Relaxed structures: NbMoSeTe3

In NbMoSeTe3, one Nb atom in 4 was replaced by V, Sb or Ta. All runs used one cell of 24 atoms, in which the atoms and the lattice relaxed.

NbMoSeTe3 (P3m1), spin-polarized, relaxed in r2SCAN+rVV10:
{"group": "P3m1", "cell": {"a": 3.562, "c": 13.853}, "sites": [["Mo", "1a", 0, 0, 0.7563], ["Nb", "1c", "2/3", "1/3", 0.2361], ["Se", "1a", 0, 0, 0.1212], ["Te", "1a", 0, 0, 0.3742], ["Te", "1c", "2/3", "1/3", 0.6272], ["Te", "1c", "2/3", "1/3", 0.8851]]}

NbMoSeTe3 (P3m1), spin-polarized, relaxed in rVV10:
{"group": "P3m1", "cell": {"a": 3.611, "c": 13.88}, "sites": [["Mo", "1a", 0, 0, 0.2442], ["Nb", "1c", "2/3", "1/3", 0.7636], ["Se", "1a", 0, 0, 0.8797], ["Te", "1a", 0, 0, 0.6239], ["Te", "1c", "2/3", "1/3", 0.1132], ["Te", "1c", "2/3", "1/3", 0.3754]]}

V substituting for Nb in NbMoSeTe3 (P3m1), 1 in 4, spin-polarized, relaxed in r2SCAN+rVV10:
{"group": "P3m1", "cell": {"a": 7.106, "c": 13.827}, "sites": [["Mo", "1c", "2/3", "1/3", 0.7563], ["Mo", "3d", 0.1667, 0.3334, 0.7566], ["Nb", "3d", 0.0011, 0.5006, 0.2353], ["Se", "1c", "2/3", "1/3", 0.1207], ["Se", "3d", 0.1633, 0.3266, 0.1234], ["Te", "1a", 0, 0, 0.6271], ["Te", "1a", 0, 0, 0.8857], ["Te", "1c", "2/3", "1/3", 0.3735], ["Te", "3d", 0.0002, 0.5001, 0.6268], ["Te", "3d", 0.1642, 0.3283, 0.3722], ["Te", "3d", 0.5001, 0.0002, 0.8857], ["V", "1a", 0, 0, 0.2364]]}

V substituting for Nb in NbMoSeTe3 (P3m1), 1 in 4, spin-polarized, relaxed in rVV10:
{"group": "P3m1", "cell": {"a": 7.205, "c": 13.846}, "sites": [["Mo", "1c", "2/3", "1/3", 0.756], ["Mo", "3d", 0.1667, 0.3334, 0.7562], ["Nb", "3d", 0.0009, 0.5004, 0.2354], ["Se", "1c", "2/3", "1/3", 0.1194], ["Se", "3d", 0.1625, 0.325, 0.1225], ["Te", "1a", 0, 0, 0.6246], ["Te", "1a", 0, 0, 0.8876], ["Te", "1c", "2/3", "1/3", 0.3755], ["Te", "3d", 0.0003, 0.5001, 0.6243], ["Te", "3d", 0.1639, 0.3279, 0.374], ["Te", "3d", 0.5001, 0.0001, 0.8876], ["V", "1a", 0, 0, 0.2366]]}

Sb substituting for Nb in NbMoSeTe3 (P3m1), 1 in 4, spin-polarized, relaxed in r2SCAN+rVV10:
{"group": "P3m1", "cell": {"a": 7.216, "c": 13.856}, "sites": [["Mo", "1c", "2/3", "1/3", 0.7565], ["Mo", "3d", 0.1668, 0.3335, 0.7565], ["Nb", "3d", 0.0169, 0.5084, 0.2359], ["Sb", "1a", 0, 0, 0.2336], ["Se", "1c", "2/3", "1/3", 0.1259], ["Se", "3d", 0.1754, 0.3508, 0.1162], ["Te", "1a", 0, 0, 0.6288], ["Te", "1a", 0, 0, 0.8841], ["Te", "1c", "2/3", "1/3", 0.3669], ["Te", "3d", 0.1785, 0.357, 0.3798], ["Te", "3d", 0.5001, 0.0002, 0.8842], ["Te", "3d", 0.5002, 0.0005, 0.6288]]}

Sb substituting for Nb in NbMoSeTe3 (P3m1), 1 in 4, spin-polarized, relaxed in rVV10:
{"group": "P3m1", "cell": {"a": 7.326, "c": 13.882}, "sites": [["Mo", "1c", "2/3", "1/3", 0.7557], ["Mo", "3d", 0.1667, 0.3334, 0.7567], ["Nb", "3d", 0.0114, 0.5057, 0.2402], ["Sb", "1a", 0, 0, 0.2177], ["Se", "1c", "2/3", "1/3", 0.1279], ["Se", "3d", 0.1812, 0.3625, 0.1135], ["Te", "1a", 0, 0, 0.6269], ["Te", "1a", 0, 0, 0.8865], ["Te", "1c", "2/3", "1/3", 0.3742], ["Te", "3d", 0.0004, 0.5002, 0.6265], ["Te", "3d", 0.175, 0.3501, 0.381], ["Te", "3d", 0.5007, 0.0013, 0.8858]]}

Ta substituting for Nb in NbMoSeTe3 (P3m1), 1 in 4, spin-polarized, relaxed in r2SCAN+rVV10:
{"group": "P3m1", "cell": {"a": 7.122, "c": 13.859}, "sites": [["Mo", "1c", "2/3", "1/3", 0.7561], ["Mo", "3d", 0.1667, 0.3334, 0.7561], ["Nb", "3d", 0.5006, 0.0012, 0.2365], ["Se", "1c", "2/3", "1/3", 0.1211], ["Se", "3d", 0.1656, 0.3311, 0.1217], ["Ta", "1a", 0, 0, 0.2358], ["Te", "1a", 0, 0, 0.6271], ["Te", "1a", 0, 0, 0.8848], ["Te", "1c", "2/3", "1/3", 0.3748], ["Te", "3d", 0, 0.5, 0.8849], ["Te", "3d", 0.1663, 0.3325, 0.3739], ["Te", "3d", 0.5, 0, 0.627]]}

Ta substituting for Nb in NbMoSeTe3 (P3m1), 1 in 4, spin-polarized, relaxed in rVV10:
{"group": "P3m1", "cell": {"a": 7.223, "c": 13.868}, "sites": [["Mo", "1c", "2/3", "1/3", 0.7554], ["Mo", "3d", 0.1665, 0.3329, 0.7554], ["Nb", "3d", 0.5076, 0.0152, 0.2375], ["Se", "1c", "2/3", "1/3", 0.1155], ["Se", "3d", 0.1679, 0.3358, 0.1227], ["Ta", "1a", 0, 0, 0.2347], ["Te", "1a", 0, 0, 0.6239], ["Te", "1a", 0, 0, 0.8868], ["Te", "1c", "2/3", "1/3", 0.382], ["Te", "3d", 0.0002, 0.5001, 0.8865], ["Te", "3d", 0.0003, 0.5002, 0.6243], ["Te", "3d", 0.1662, 0.3325, 0.3741]]}
